Relaxed structures: InGa2AlAs4

In InGa2AlAs4, every As atom was replaced by P or Sb. Each began in the structure of InGa2AlAs4, and the atoms and the lattice relaxed within its symmetry.

InGa2AlSb4 (Pm), relaxed in PBE (VASP):
{"group": "Pm", "cell": {"a": 7.747, "b": 4.473, "c": 7.751, "beta": 109.39}, "sites": [["Al", "1a", 0.4993, 0, 0.4994], ["Ga", "1a", 0.0003, 0, 0.0004], ["Ga", "1b", 0.5, 0.5, 0.9998], ["In", "1b", 0.001, 0.5, 0.4997], ["Sb", "1a", 0.3748, 0, 0.1244], ["Sb", "1a", 0.866, 0, 0.6341], ["Sb", "1b", 0.3877, 0.5, 0.6292], ["Sb", "1b", 0.8708, 0.5, 0.113]]}

InGa2AlP4 (Pm), held on the lattice of InGa2AlAs4, relaxed in PBE (VASP):
{"group": "Pm", "cell": {"a": 7.169, "b": 4.14, "c": 7.175, "beta": 109.42}, "sites": [["Al", "1a", 0.5013, 0, 0.502], ["Ga", "1a", 0.998, 0, 0.9982], ["Ga", "1b", 0.5007, 0.5, 0.9989], ["In", "1b", 0.0003, 0.5, 0.5004], ["P", "1a", 0.3755, 0, 0.1268], ["P", "1a", 0.8634, 0, 0.6342], ["P", "1b", 0.3902, 0.5, 0.6281], ["P", "1b", 0.8706, 0.5, 0.1114]]}
